Relaxed structures: FeO

Films of FeO with (101) faces were cut to different thicknesses. Each has the bulk's composition, and bare surfaces. The in-plane lattice was held at the bulk's, and all atoms relaxed.

The (101) surface of FeO (P42/mmc), 4.8 Å film, spin-polarized, not the ground state, relaxed in PBEsol (VASP):
8
Lattice="5.8743 0 0 0 2.735 0 0 0 16.6284" pbc="T T F"
O 0.844 1.367 6.436
Fe 1.979 0 7.035
O 3.304 1.367 7.175
Fe 5.269 1.367 7.564
Fe 2.676 1.367 9.064
O 4.641 1.367 9.454
Fe 0.091 0 9.593
O 1.226 1.367 10.193

The (101) surface of FeO (P42/mmc), 7.3 Å film, spin-polarized, not the ground state, relaxed in PBEsol (VASP):
12
Lattice="5.8743 0 0 0 2.735 0 0 0 19.0473" pbc="T T F"
O 0.594 1.367 6.316
Fe 1.635 0 7.005
Fe 4.746 1.367 7.004
O 2.896 1.367 7.401
O 5.135 1.367 8.94
Fe 0.401 0 9.524
Fe 3.338 1.367 9.524
O 1.541 1.367 10.108
O 3.781 1.367 11.646
Fe 5.041 0 12.042
Fe 1.931 1.367 12.043
O 0.209 1.367 12.731

The (101) surface of FeO (P42/mmc), 9.7 Å film, spin-polarized, not the ground state, relaxed in PBEsol (VASP):
16
Lattice="5.8743 0 0 0 2.735 0 0 0 21.4663" pbc="T T F"
O 1.047 1.367 6.276
Fe 1.996 0 7.13
Fe 5.378 1.367 7.313
O 3.291 1.367 7.549
Fe 0.659 0 9.328
O 5.248 1.367 9.255
Fe 3.436 1.367 9.461
O 1.696 1.367 10.092
O 3.712 1.367 11.374
Fe 1.972 1.367 12.005
Fe 4.75 0 12.138
O 0.161 1.367 12.211
O 2.118 1.367 13.918
Fe 0.031 1.367 14.153
Fe 3.413 0 14.336
O 4.361 1.367 15.191
